Relaxed structures: ScGaAl2N4

A uniaxial stress strained ScGaAl2N4 along [0001]. Positive strain is tensile. Indices refer to the conventional cell of the ordered crystal (P3m1). The atoms and the rest of the lattice relaxed, so that the only stress is the imposed one.

ScGaAl2N4 (P3m1), relaxed in r2SCAN:
{"group": "P3m1", "cell": {"a": 3.215, "c": 10.383}, "sites": [["Al", "1a", 0, 0, 0.747], ["Al", "1c", "2/3", "1/3", 0.5123], ["Ga", "1c", "2/3", "1/3", 0.9895], ["N", "1a", 0, 0, 0.4581], ["N", "1a", 0, 0, 0.9303], ["N", "1c", "2/3", "1/3", 0.1771], ["N", "1c", "2/3", "1/3", 0.6949], ["Sc", "1a", 0, 0, 0.2508]]}

ScGaAl2N4 (P3m1), relaxed in r2SCAN+D3(BJ)-ATM:
{"group": "P3m1", "cell": {"a": 3.208, "c": 10.358}, "sites": [["Al", "1a", 0, 0, 0.7469], ["Al", "1c", "2/3", "1/3", 0.5122], ["Ga", "1c", "2/3", "1/3", 0.9895], ["N", "1a", 0, 0, 0.4582], ["N", "1a", 0, 0, 0.9303], ["N", "1c", "2/3", "1/3", 0.1771], ["N", "1c", "2/3", "1/3", 0.6949], ["Sc", "1a", 0, 0, 0.2509]]}

ScGaAl2N4 (P3m1), -1% uniaxial strain along [0001], relaxed in r2SCAN:
{"group": "P3m1", "cell": {"a": 3.224, "c": 10.279}, "sites": [["Al", "1a", 0, 0, 0.7464], ["Al", "1c", "2/3", "1/3", 0.5117], ["Ga", "1c", "2/3", "1/3", 0.9891], ["N", "1a", 0, 0, 0.4585], ["N", "1a", 0, 0, 0.9309], ["N", "1c", "2/3", "1/3", 0.1779], ["N", "1c", "2/3", "1/3", 0.6954], ["Sc", "1a", 0, 0, 0.2501]]}

ScGaAl2N4 (P3m1), -1% uniaxial strain along [0001], relaxed in PBEsol:
{"group": "P3m1", "cell": {"a": 3.225, "c": 10.253}, "sites": [["Al", "1a", 0, 0, 0.746], ["Al", "1c", "2/3", "1/3", 0.5106], ["Ga", "1c", "2/3", "1/3", 0.9896], ["N", "1a", 0, 0, 0.4577], ["N", "1a", 0, 0, 0.9316], ["N", "1c", "2/3", "1/3", 0.1791], ["N", "1c", "2/3", "1/3", 0.6953], ["Sc", "1a", 0, 0, 0.2501]]}

ScGaAl2N4 (P3m1), -1% uniaxial strain along [0001], relaxed in r2SCAN+D3(BJ)-ATM:
{"group": "P3m1", "cell": {"a": 3.217, "c": 10.255}, "sites": [["Al", "1a", 0, 0, 0.7463], ["Al", "1c", "2/3", "1/3", 0.5116], ["Ga", "1c", "2/3", "1/3", 0.989], ["N", "1a", 0, 0, 0.4586], ["N", "1a", 0, 0, 0.9309], ["N", "1c", "2/3", "1/3", 0.1779], ["N", "1c", "2/3", "1/3", 0.6954], ["Sc", "1a", 0, 0, 0.2502]]}

ScGaAl2N4 (P3m1), -0.5% uniaxial strain along [0001], relaxed in r2SCAN:
{"group": "P3m1", "cell": {"a": 3.219, "c": 10.331}, "sites": [["Al", "1a", 0, 0, 0.7467], ["Al", "1c", "2/3", "1/3", 0.512], ["Ga", "1c", "2/3", "1/3", 0.9893], ["N", "1a", 0, 0, 0.4583], ["N", "1a", 0, 0, 0.9306], ["N", "1c", "2/3", "1/3", 0.1775], ["N", "1c", "2/3", "1/3", 0.6951], ["Sc", "1a", 0, 0, 0.2504]]}

ScGaAl2N4 (P3m1), -0.5% uniaxial strain along [0001], relaxed in PBEsol:
{"group": "P3m1", "cell": {"a": 3.22, "c": 10.305}, "sites": [["Al", "1a", 0, 0, 0.7463], ["Al", "1c", "2/3", "1/3", 0.5109], ["Ga", "1c", "2/3", "1/3", 0.9899], ["N", "1a", 0, 0, 0.4575], ["N", "1a", 0, 0, 0.9312], ["N", "1c", "2/3", "1/3", 0.1786], ["N", "1c", "2/3", "1/3", 0.695], ["Sc", "1a", 0, 0, 0.2505]]}

ScGaAl2N4 (P3m1), -0.5% uniaxial strain along [0001], relaxed in r2SCAN+D3(BJ)-ATM:
{"group": "P3m1", "cell": {"a": 3.212, "c": 10.306}, "sites": [["Al", "1a", 0, 0, 0.7466], ["Al", "1c", "2/3", "1/3", 0.5119], ["Ga", "1c", "2/3", "1/3", 0.9893], ["N", "1a", 0, 0, 0.4584], ["N", "1a", 0, 0, 0.9306], ["N", "1c", "2/3", "1/3", 0.1775], ["N", "1c", "2/3", "1/3", 0.6952], ["Sc", "1a", 0, 0, 0.2505]]}

ScGaAl2N4 (P3m1), +0.5% uniaxial strain along [0001], relaxed in r2SCAN:
{"group": "P3m1", "cell": {"a": 3.211, "c": 10.435}, "sites": [["Al", "1a", 0, 0, 0.7473], ["Al", "1c", "2/3", "1/3", 0.5125], ["Ga", "1c", "2/3", "1/3", 0.9897], ["N", "1a", 0, 0, 0.4579], ["N", "1a", 0, 0, 0.93], ["N", "1c", "2/3", "1/3", 0.1768], ["N", "1c", "2/3", "1/3", 0.6947], ["Sc", "1a", 0, 0, 0.2511]]}

ScGaAl2N4 (P3m1), +0.5% uniaxial strain along [0001], relaxed in PBEsol:
{"group": "P3m1", "cell": {"a": 3.212, "c": 10.408}, "sites": [["Al", "1a", 0, 0, 0.747], ["Al", "1c", "2/3", "1/3", 0.5116], ["Ga", "1c", "2/3", "1/3", 0.9903], ["N", "1a", 0, 0, 0.457], ["N", "1a", 0, 0, 0.9306], ["N", "1c", "2/3", "1/3", 0.1778], ["N", "1c", "2/3", "1/3", 0.6946], ["Sc", "1a", 0, 0, 0.2512]]}

ScGaAl2N4 (P3m1), +0.5% uniaxial strain along [0001], relaxed in r2SCAN+D3(BJ)-ATM:
{"group": "P3m1", "cell": {"a": 3.204, "c": 10.41}, "sites": [["Al", "1a", 0, 0, 0.7472], ["Al", "1c", "2/3", "1/3", 0.5125], ["Ga", "1c", "2/3", "1/3", 0.9897], ["N", "1a", 0, 0, 0.458], ["N", "1a", 0, 0, 0.93], ["N", "1c", "2/3", "1/3", 0.1767], ["N", "1c", "2/3", "1/3", 0.6947], ["Sc", "1a", 0, 0, 0.2512]]}

ScGaAl2N4 (P3m1), +1% uniaxial strain along [0001], relaxed in r2SCAN:
{"group": "P3m1", "cell": {"a": 3.207, "c": 10.487}, "sites": [["Al", "1a", 0, 0, 0.7476], ["Al", "1c", "2/3", "1/3", 0.5128], ["Ga", "1c", "2/3", "1/3", 0.9899], ["N", "1a", 0, 0, 0.4577], ["N", "1a", 0, 0, 0.9297], ["N", "1c", "2/3", "1/3", 0.1764], ["N", "1c", "2/3", "1/3", 0.6945], ["Sc", "1a", 0, 0, 0.2514]]}

ScGaAl2N4 (P3m1), +1% uniaxial strain along [0001], relaxed in PBEsol:
{"group": "P3m1", "cell": {"a": 3.208, "c": 10.46}, "sites": [["Al", "1a", 0, 0, 0.7473], ["Al", "1c", "2/3", "1/3", 0.5119], ["Ga", "1c", "2/3", "1/3", 0.9905], ["N", "1a", 0, 0, 0.4568], ["N", "1a", 0, 0, 0.9303], ["N", "1c", "2/3", "1/3", 0.1775], ["N", "1c", "2/3", "1/3", 0.6943], ["Sc", "1a", 0, 0, 0.2515]]}

ScGaAl2N4 (P3m1), +1% uniaxial strain along [0001], relaxed in r2SCAN+D3(BJ)-ATM:
{"group": "P3m1", "cell": {"a": 3.2, "c": 10.462}, "sites": [["Al", "1a", 0, 0, 0.7475], ["Al", "1c", "2/3", "1/3", 0.5128], ["Ga", "1c", "2/3", "1/3", 0.9899], ["N", "1a", 0, 0, 0.4578], ["N", "1a", 0, 0, 0.9297], ["N", "1c", "2/3", "1/3", 0.1764], ["N", "1c", "2/3", "1/3", 0.6945], ["Sc", "1a", 0, 0, 0.2515]]}

ScGaAl2N4 (P3m1), +1% uniaxial strain along [0001], other dimensions held, relaxed in r2SCAN:
{"group": "P3m1", "cell": {"a": 3.215, "c": 10.487}, "sites": [["Al", "1a", 0, 0, 0.7475], ["Al", "1c", "2/3", "1/3", 0.5127], ["Ga", "1c", "2/3", "1/3", 0.9899], ["N", "1a", 0, 0, 0.4578], ["N", "1a", 0, 0, 0.9298], ["N", "1c", "2/3", "1/3", 0.1766], ["N", "1c", "2/3", "1/3", 0.6946], ["Sc", "1a", 0, 0, 0.2512]]}

ScGaAl2N4 (P3m1), +1% uniaxial strain along [0001], other dimensions held, relaxed in PBEsol:
{"group": "P3m1", "cell": {"a": 3.216, "c": 10.46}, "sites": [["Al", "1a", 0, 0, 0.7472], ["Al", "1c", "2/3", "1/3", 0.5117], ["Ga", "1c", "2/3", "1/3", 0.9905], ["N", "1a", 0, 0, 0.4568], ["N", "1a", 0, 0, 0.9305], ["N", "1c", "2/3", "1/3", 0.1777], ["N", "1c", "2/3", "1/3", 0.6944], ["Sc", "1a", 0, 0, 0.2512]]}

ScGaAl2N4 (P3m1), +1% uniaxial strain along [0001], other dimensions held, relaxed in r2SCAN+D3(BJ)-ATM:
{"group": "P3m1", "cell": {"a": 3.208, "c": 10.462}, "sites": [["Al", "1a", 0, 0, 0.7474], ["Al", "1c", "2/3", "1/3", 0.5127], ["Ga", "1c", "2/3", "1/3", 0.9898], ["N", "1a", 0, 0, 0.4578], ["N", "1a", 0, 0, 0.9298], ["N", "1c", "2/3", "1/3", 0.1766], ["N", "1c", "2/3", "1/3", 0.6946], ["Sc", "1a", 0, 0, 0.2513]]}
